Relaxed structures: ScInO3

Hydrostatic pressure was applied to ScInO3. The atoms and the lattice relaxed at each pressure.

ScInO3 (R32), at 2 GPa, relaxed in PBEsol (GPAW):
{"group": "R32", "cell": {"a": 5.382, "c": 14.369}, "sites": [["In", "6c", 0, 0, 0.3933], ["O", "9d", 0, 0.2881, 0], ["O", "9e", 0, 0.6924, 0.5], ["Sc", "6c", 0, 0, 0.1061]]}

ScInO3 (R32), at 4 GPa, relaxed in PBEsol (GPAW):
{"group": "R32", "cell": {"a": 5.367, "c": 14.294}, "sites": [["In", "6c", 0, 0, 0.393], ["O", "9d", 0, 0.288, 0], ["O", "9e", 0, 0.6926, 0.5], ["Sc", "6c", 0, 0, 0.1064]]}

ScInO3 (R32), at 6 GPa, relaxed in PBEsol (GPAW):
{"group": "R32", "cell": {"a": 5.354, "c": 14.22}, "sites": [["In", "6c", 0, 0, 0.3928], ["O", "9d", 0, 0.2878, 0], ["O", "9e", 0, 0.6928, 0.5], ["Sc", "6c", 0, 0, 0.1066]]}

ScInO3 (R32), at 8 GPa, relaxed in PBEsol (GPAW):
{"group": "R32", "cell": {"a": 5.341, "c": 14.148}, "sites": [["In", "6c", 0, 0, 0.3925], ["O", "9d", 0, 0.2876, 0], ["O", "9e", 0, 0.693, 0.5], ["Sc", "6c", 0, 0, 0.1069]]}
